Cubic Mg7ZnSi4 from first principles

Mg7ZnSi4 was built from Mg2Ge (Fm-3m) by replacing 12.5% of the Mg by Zn in an ordered pattern, then replacing Ge by Si.

Method
Structure relaxed by r2SCAN in our DFT code. Relaxed separately: the hybrid HSE06 (our DFT code), PBEsol (our DFT code) and the machine-learned potential SevenNet-0.

Computing times, on virtual CPUs of a shared AMD EPYC server
Method | k-points | One run
r2SCAN (our DFT code) | 5×5×5 | 32 s on 1 CPU
PBEsol (our DFT code) | 5×5×5 | 21 s on 1 CPU
HLE17 (VASP) | 5×5×5 | not given
SCAN (VASP) | 5×5×5 | not given
M08-SO (VASP) | 3×3×3 | not given
HSE06 (our DFT code) | 5×5×5 | 61 s on 4 CPUs
SevenNet-0 | n/a | under 1 s on 1 CPU
One run is the wall time to compute the 12-atom cell from scratch, at fixed geometry with those k-points, plus any analysis of its bands, orbitals and charges, which differs between methods.

Properties
Property | r2SCAN | HSE06 | PBEsol | SevenNet-0
Formation energy (eV/atom) | −0.149 | −0.141 | −0.108 | −0.089
Volume per atom (Å³) | 20.60 | 20.67 | 20.46 | 20.88
Bulk modulus (GPa) | n/a | 59 | 58 | 59
Shear modulus (GPa) | n/a | 47 | 40 | 23
Debye temperature from elasticity (K) | n/a | 537 | 496 | 386
Highest TO phonon at Γ (cm⁻¹) | 339 | 338 | 326 | 281

It has no band gap in r2SCAN. It has none in HSE06 either. M08-SO typically makes a semiconductor's gap 1.7 eV too wide. The hybrid M08-SO in the program VASP disagrees on the band gap, giving 1.69 eV.

Stability
At 0 K, r2SCAN finds no imaginary vibration at the zone centre.

Structure
{"space_group": "P-43m (No. 215)", "abc_angstrom": [6.276, 6.276, 6.276], "angles": [90, 90, 90], "sites": [["Zn", "1b", 0.5, 0.5, 0.5], ["Mg", "3d", 0, 0, 0.5], ["Mg", "1a", 0, 0, 0], ["Mg", "3c", 0, 0.5, 0.5], ["Si", "4e", 0.2541, 0.2541, 0.7459]]}